Relaxed structures: La2FeCoSi2

Biaxial strain was applied to La2FeCoSi2 in the (100) plane. Positive strain is tensile. The atoms and the rest of the lattice relaxed, so that the only stress is the imposed one.

La2FeCoSi2 (P-4m2), -0.5% biaxial strain in the (100) plane, relaxed in PBE:
{"group": "Pmm2", "cell": {"a": 4.011, "b": 4.042, "c": 7.361}, "sites": [["Co", "1a", 0, 0, 0.9993], ["Fe", "1d", 0.5, 0.5, 0.0008], ["La", "1b", 0, 0.5, 0.3105], ["La", "1c", 0.5, 0, 0.6894], ["Si", "1b", 0, 0.5, 0.8427], ["Si", "1c", 0.5, 0, 0.1574]]}

La2FeCoSi2 (P-4m2), -1% biaxial strain in the (100) plane, relaxed in PBE:
{"group": "Pmm2", "cell": {"a": 3.991, "b": 4.053, "c": 7.324}, "sites": [["Co", "1a", 0, 0, 0.9986], ["Fe", "1d", 0.5, 0.5, 0.0015], ["La", "1b", 0, 0.5, 0.3118], ["La", "1c", 0.5, 0, 0.6879], ["Si", "1b", 0, 0.5, 0.8418], ["Si", "1c", 0.5, 0, 0.1583]]}

La2FeCoSi2 (P-4m2), -1.5% biaxial strain in the (100) plane, relaxed in PBE:
{"group": "Pmm2", "cell": {"a": 3.971, "b": 4.064, "c": 7.287}, "sites": [["Co", "1a", 0, 0, 0.998], ["Fe", "1d", 0.5, 0.5, 0.0023], ["La", "1b", 0, 0.5, 0.3131], ["La", "1c", 0.5, 0, 0.6865], ["Si", "1b", 0, 0.5, 0.8409], ["Si", "1c", 0.5, 0, 0.1593]]}

La2FeCoSi2 (P-4m2), -1.5% biaxial strain in the (100) plane, other dimensions held, relaxed in PBE:
{"group": "Pmm2", "cell": {"a": 3.971, "b": 4.031, "c": 7.287}, "sites": [["Co", "1a", 0, 0, 0.9986], ["Fe", "1d", 0.5, 0.5, 0.0015], ["La", "1b", 0, 0.5, 0.3142], ["La", "1c", 0.5, 0, 0.6855], ["Si", "1b", 0, 0.5, 0.8408], ["Si", "1c", 0.5, 0, 0.1593]]}
